Relaxed structures: Ti6RhCu

In Ti6RhCu, every Rh atom was replaced by Ru or Ir. Each began in the structure of Ti6RhCu, and the atoms and the lattice relaxed within its symmetry.

Ti6RhCu (I4/mmm), relaxed in PBEsol (Quantum ESPRESSO):
{"group": "I4/mmm", "cell": {"a": 4.254, "c": 13.493}, "sites": [["Cu", "2b", 0, 0, 0.5], ["Rh", "2a", 0, 0, 0], ["Ti", "4e", 0, 0, 0.2499], ["Ti", "8g", 0, 0.5, 0.1168]]}

Ti6RuCu (I4/mmm), relaxed in PBEsol (Quantum ESPRESSO):
{"group": "I4/mmm", "cell": {"a": 4.234, "c": 13.589}, "sites": [["Cu", "2b", 0, 0, 0.5], ["Ru", "2a", 0, 0, 0], ["Ti", "4e", 0, 0, 0.2493], ["Ti", "8g", 0, 0.5, 0.1146]]}

Ti6IrCu (I4/mmm), relaxed in PBEsol (Quantum ESPRESSO):
{"group": "I4/mmm", "cell": {"a": 4.263, "c": 13.474}, "sites": [["Cu", "2b", 0, 0, 0.5], ["Ir", "2a", 0, 0, 0], ["Ti", "4e", 0, 0, 0.2495], ["Ti", "8g", 0, 0.5, 0.1165]]}
